Relaxed structures: Au2AgCuIn2

One point defect at a time was put into Au2AgCuIn2: Au-on-Ag antisite; Cu interstitial; H interstitial. The perfect cell has 24 atoms. Its lattice was held, and the atoms relaxed.

Au2AgCuIn2 (P-4m2), relaxed in PBEsol:
{"group": "P-4m2", "cell": {"a": 4.16, "c": 7.088}, "sites": [["Ag", "1b", 0.5, 0.5, 0], ["Au", "2g", 0, 0.5, 0.2607], ["Cu", "1d", 0, 0, 0.5], ["In", "1a", 0, 0, 0], ["In", "1c", 0.5, 0.5, 0.5]]}

A neutral Au-on-Ag antisite in Au2AgCuIn2 (P-4m2), 24-atom cell, relaxed in r2SCAN:
{"group": "I-4m2", "cell": {"a": 8.462, "c": 14.046}, "sites": [["Ag", "2c", 0, 0.5, 0.25], ["Ag", "4e", 0, 0, 0.2573], ["Au", "2d", 0, 0.5, 0.75], ["Au", "8i", 0, 0.2446, 0.1228], ["Au", "8i", 0, 0.2549, 0.6149], ["Cu", "8g", 0.2464, 0.2464, 0], ["In", "2a", 0, 0, 0], ["In", "2b", 0, 0, 0.5], ["In", "4f", 0, 0.5, 0.0082], ["In", "8h", 0.246, 0.254, 0.75]]}

A neutral Au-on-Ag antisite in Au2AgCuIn2 (P-4m2), 24-atom cell, relaxed in PBEsol:
{"group": "I-4m2", "cell": {"a": 8.32, "c": 14.175}, "sites": [["Ag", "2c", 0, 0.5, 0.25], ["Ag", "4e", 0, 0, 0.2577], ["Au", "2d", 0, 0.5, 0.75], ["Au", "8i", 0, 0.2439, 0.1233], ["Au", "8i", 0, 0.2555, 0.6154], ["Cu", "8g", 0.2467, 0.2467, 0], ["In", "2a", 0, 0, 0], ["In", "2b", 0, 0, 0.5], ["In", "4f", 0, 0.5, 0.0085], ["In", "8h", 0.2464, 0.2536, 0.75]]}

A neutral Cu interstitial in Au2AgCuIn2 (P-4m2), 24-atom cell, relaxed in r2SCAN:
25
Lattice="0 8.4624 0 -8.4624 0 0 4.2312 4.2312 7.0232" pbc="T T T"
In -4.231 4.269 0.103
Ag -6.332 6.347 0.139
Ag -2.13 6.347 0.139
In -4.231 8.424 0.103
Au 0 2.116 1.677
Au -4.231 2.116 1.763
Au 0 6.347 1.914
Au -4.231 6.347 2.01
In -6.335 2.116 3.352
In -2.127 2.116 3.352
Cu 0 4.157 3.46
Cu 0 8.537 3.46
Cu -4.231 4.18 3.58
In -2.095 6.347 3.648
In 2.095 6.347 3.648
Cu -4.231 8.514 3.58
Au -2.049 4.113 5.187
Au 2.049 4.113 5.187
Au -2.049 8.581 5.187
Au 2.049 8.581 5.187
Cu 0 10.578 5.166
Ag -2.099 6.347 6.895
Ag 2.099 6.347 6.895
In -4.231 8.508 6.956
In -4.231 12.648 6.956

A neutral Cu interstitial in Au2AgCuIn2 (P-4m2), 24-atom cell, relaxed in PBEsol:
25
Lattice="0 8.3202 0 -8.3202 0 0 4.1601 4.1601 7.0877" pbc="T T T"
In -4.16 4.199 0.11
In -4.16 8.282 0.11
Ag -6.227 6.24 0.15
Ag -2.094 6.24 0.15
Au 0 2.08 1.677
Au -4.16 2.08 1.772
Au 0 6.24 1.929
Au -4.16 6.24 2.027
In -6.233 2.08 3.372
In -2.087 2.08 3.372
Cu 0 4.089 3.483
Cu 0 8.391 3.483
Cu -4.16 4.112 3.621
Cu -4.16 8.368 3.621
In -2.059 6.24 3.695
In 2.059 6.24 3.695
Au -2.004 4.027 5.241
Au 2.004 4.027 5.241
Au -2.004 8.453 5.241
Au 2.004 8.453 5.241
Cu 0 10.4 5.225
Ag -2.064 6.24 6.945
Ag 2.064 6.24 6.945
In -4.16 8.368 7.011
In -4.16 12.432 7.011

A neutral H interstitial in Au2AgCuIn2 (P-4m2), 24-atom cell, relaxed in r2SCAN:
25
Lattice="0 8.4624 0 -8.4624 0 0 4.2312 4.2312 7.0232" pbc="T T T"
In 0 0.022 0.028
Ag -6.43 2.116 0.008
Ag -2.032 2.116 0.008
In 0 4.209 0.028
Au -4.231 6.347 1.626
Au -4.231 2.116 1.774
Au 0 6.347 1.815
Au 0 2.116 1.925
Cu -4.231 4.268 3.362
In -6.289 6.347 3.381
In -2.174 6.347 3.381
Cu -4.231 8.426 3.362
Cu 0 4.262 3.545
Cu 0 8.432 3.545
In -6.294 10.578 3.525
In -2.168 10.578 3.525
Au -2.204 4.292 5.115
Au 2.204 4.292 5.115
Au -2.204 8.402 5.115
Au 2.204 8.402 5.115
In 0 4.416 6.789
In 0 8.278 6.789
Ag -2.223 10.578 6.875
H 0 10.578 6.921
Ag 2.223 10.578 6.875

A neutral H interstitial in Au2AgCuIn2 (P-4m2), 24-atom cell, relaxed in PBEsol:
25
Lattice="0 8.3202 0 -8.3202 0 0 4.1601 4.1601 7.0877" pbc="T T T"
In 0 0.025 0.028
Ag -6.32 2.08 0.027
Ag -2 2.08 0.027
In 0 4.135 0.028
Au -4.16 6.24 1.629
Au -4.16 2.08 1.799
Au 0 6.24 1.8
Au 0 2.08 1.945
Cu -4.16 4.201 3.393
In -6.189 6.24 3.395
In -2.132 6.24 3.395
Cu -4.16 8.28 3.393
Cu 0 4.198 3.579
Cu 0 8.282 3.579
In -6.191 10.4 3.575
In -2.129 10.4 3.575
Au -2.176 4.238 5.169
Au 2.176 4.238 5.169
Au -2.176 8.242 5.169
Au 2.176 8.242 5.169
In 0 4.348 6.856
In 0 8.133 6.856
Ag -2.163 10.4 6.921
Ag 2.163 10.4 6.921
H 0 10.4 6.97
